Sc2Ga3AlN6 (P2/m)

Sc2Ga3AlN6 was modelled from Sc2In3AlN6 (P2/m; itself made from ScN by substitution) by replacing In by Ga.

Method
VASP relaxed the cell in PBE, with PBE PAW potentials (N, Al, Sc_sv, Ga_d), a 520 eV cutoff, Gaussian smearing of 0.02 eV. A copy was also relaxed with the machine-learned potential SevenNet-l3i5.

Computing times, on virtual CPUs of a shared server
Method | k-points | One run
PBE (VASP) | 5×8×3 | 3.7 min on 1 CPU
SevenNet-l3i5 | n/a | 1.3 s on 1 CPU
One run is the wall time to compute the 12-atom cell from scratch, at fixed geometry with those k-points, plus any analysis of its bands, orbitals and charges, which differs between methods.

Structure
The crystal is monoclinic (P2/m). Its primitive cell in extended XYZ format, in Å:
12
Lattice="5.289 0 -0.0131 0 3.0808 0 -0.0182 0 7.5279" pbc="T T T"
N 3.551 0 1.159
N -0.009 0 3.764
N 1.72 0 6.355
N 0.908 1.54 1.178
N 2.635 1.54 3.757
N 4.362 1.54 6.337
Al 0 0 0
Sc 4.385 1.54 2.462
Sc 0.885 1.54 5.053
Ga 1.742 0 2.479
Ga 3.529 0 5.035
Ga 2.644 1.54 -0.007

Sc has 6 N at 2.18 to 2.23 Å; Al has 6 N at 2.10 to 2.14 Å; Ga has 6 N at 2.10 to 2.24 Å.

Properties
Property | PBE | SevenNet-l3i5
Band gap (eV) | 0.43 | n/a
Formation energy (eV/atom) | −0.759 | −0.832
Volume per atom (Å³) | 10.22 | 10.24
Bulk modulus (GPa) | n/a | 216
Harmonic-mean electron mass (m_e) | 0.235 | n/a

In PBE the gap is indirect; the valence edge is mainly N p; the conduction edge is mainly Ga s.

Stability
At 0 K, SevenNet-l3i5 finds no imaginary vibration in a supercell of 48 atoms.